Crystal record: Sn2Ge5Si5 (P1)

The starting structure is that of Si (Fd-3m), with 5/12 of the Si replaced by Ge and 1/6 of the Si replaced by Sn in one ordered arrangement.

How was it computed?
VASP relaxed the cell in r2SCAN, with PBE PAW potentials (Si, Ge_d, Sn_d), a 500 eV cutoff, Gaussian smearing of 0.02 eV. That geometry also served for mBJ (VASP). A copy was also relaxed with PBEsol (VASP).

Computing times, on virtual CPUs of a shared server
Method | k-points | One run
r2SCAN (VASP) | 6×3×6 | not given
r2SCAN (GPAW) | 6×3×6 | 9 min on 8 CPUs
PBEsol (VASP) | 6×3×6 | not given
mBJ (VASP) | 6×3×6 | not given
One run is the wall time to compute the 12-atom cell from scratch, at fixed geometry with those k-points, plus any analysis of its bands, orbitals and charges, which differs between methods.

To within 0.02 Å, the relaxed crystal has the higher symmetry Cm. In a test of crystals so near a higher symmetry, about one in twenty had stopped over 1 meV per atom short of its minimum.

Where are the atoms?
The crystal is triclinic, P1 (No. 1), with a = 4.041 Å, b = 8.111 Å, c = 9.044 Å, α = 103.2°, β = 102.9°, γ = 90.0°. Its sites are Si (0.918, 0.708, 0.835), (0.496, 0.761, 0.992), (0.836, 0.417, 0.672), (0.580, 0.043, 0.160), (0.159, 0.091, 0.317); Ge (0.841, 0.919, 0.682), (0.173, 0.572, 0.346), (0.917, 0.210, 0.833), (0.497, 0.238, 0.993), (0.254, 0.367, 0.508); Sn (0.249, 0.882, 0.498), (0.582, 0.542, 0.163).

What does the calculation predict?
Band gap (eV): r2SCAN gives 0.26, mBJ gives 0.57, PBEsol gives 0.00
Formation energy (eV/atom): r2SCAN gives 0.094, PBEsol gives 0.087
Volume per atom (Å³): r2SCAN gives 23.41, PBEsol gives 23.28

The r2SCAN gap is so narrow that the bands may be crossed or inverted.

What is known of its stability?
At 0 K, the machine-learned potential PET-OMAD-S finds no imaginary vibration in a supercell of 24 atoms. In r2SCAN it is unstable against its elements.